Crystal record: K2NaMnF6 (I4/mmm)

The starting structure is Materials Project mp-1079339.

VASP relaxed the atoms and the lattice in PBE+U, with PBE PAW potentials (F, Na_pv, K_sv, Mn_pv), a 520 eV cutoff, Gaussian smearing of 0.05 eV, U = 3.9 eV on Mn d and 5×5×5 k-points along the computed cell's own vectors. r2SCAN was run once at that geometry, with no U, from the same starting spins. The spins are collinear and spin–orbit coupling is left out, so no moment has an orbital part. An atom's moment is the part within a sphere round it, so the atoms' moments needn't add up to the cell's. In a test, such moments on V to Ni lay typically 0.2 to 0.4 μB from measured ordered moments. In a test, a search of spin orders like the one below ended with antiparallel spins for three in four known antiferromagnets, and with parallel ones for seven in eight ferromagnets.

Computing times, on virtual CPUs of a shared Intel Xeon server
Method | k-points | Work | Runs | Total CPU time
PBE+U (VASP) | 5×5×5 | 1 cell of 10 atoms, relaxed | 6 | 2.2 h
r2SCAN (VASP) | 5×5×5 | 1 cell of 10 atoms, fixed geometry | 1 | 19 min
A total includes any relaxation, mostly from another method's geometry, and further runs for band edges, spin states, other properties or references, whose cells and meshes can differ.

The PBE+U formation energy is against the pure elements, each relaxed by the same method but with no U on Mn. It includes the fitted corrections of Wang et al. (2021) that the Materials Project uses: −0.462 eV for each F and −1.668 eV for each Mn. In a test on known compounds, such values lay typically 0.05 eV per atom from measured enthalpies, and over 0.18 in one case of ten. It doesn't show whether the crystal is stable against other compounds.

Property | Method and value
Net spin moment of the 10-atom cell | PBE+U gives 4.00 μB, r2SCAN gives 4.00 μB
Formation energy | PBE+U gives −3.007 eV/atom
Volume | PBE+U gives 15.20 Å³ per atom

In PBE+U the state given has parallel spins, and a gap at the computed k-points. Its spins started with sizes of 5 μB on Mn. The crystal was first relaxed from a start with parallel spins, and two other patterns of signs were then tried at that geometry. The first state is the one given. The nearest other had antiparallel spins that cancel, and lay within 1 meV per atom of Mn of it, above or below. So small a difference leaves the true order open. The relaxation kept the symmetry of the atoms and their starting spins. Any distortions of under 0.02 Å were then averaged out.

The crystal is tetragonal (I4/mmm). Its 10-atom cell in JSON:
{"lattice_angstrom": [[-2.9476, 2.9476, 4.3731], [2.9476, -2.9476, 4.3731], [2.9476, 2.9476, -4.3731]], "species": ["F", "F", "F", "F", "F", "F", "Na", "K", "K", "Mn"], "fractional": [[0.7723, 0.2277, 0.0], [0.7723, 0.7723, 0.5447], [0.2277, 0.2277, 0.4553], [0.2277, 0.7723, 0.0], [0.7589, 0.7589, 0.0], [0.2411, 0.2411, 0.0], [0.5, 0.5, 0.0], [0.25, 0.75, 0.5], [0.75, 0.25, 0.5], [0.0, 0.0, 0.0]]}

Spin moments in μB, in the same order of atoms:
PBE+U: 0.00 0.00 0.00 0.00 0.05 0.05 0.00 0.00 0.00 3.81
r2SCAN: 0.01 0.01 0.01 0.01 0.06 0.06 0.00 0.00 0.00 3.73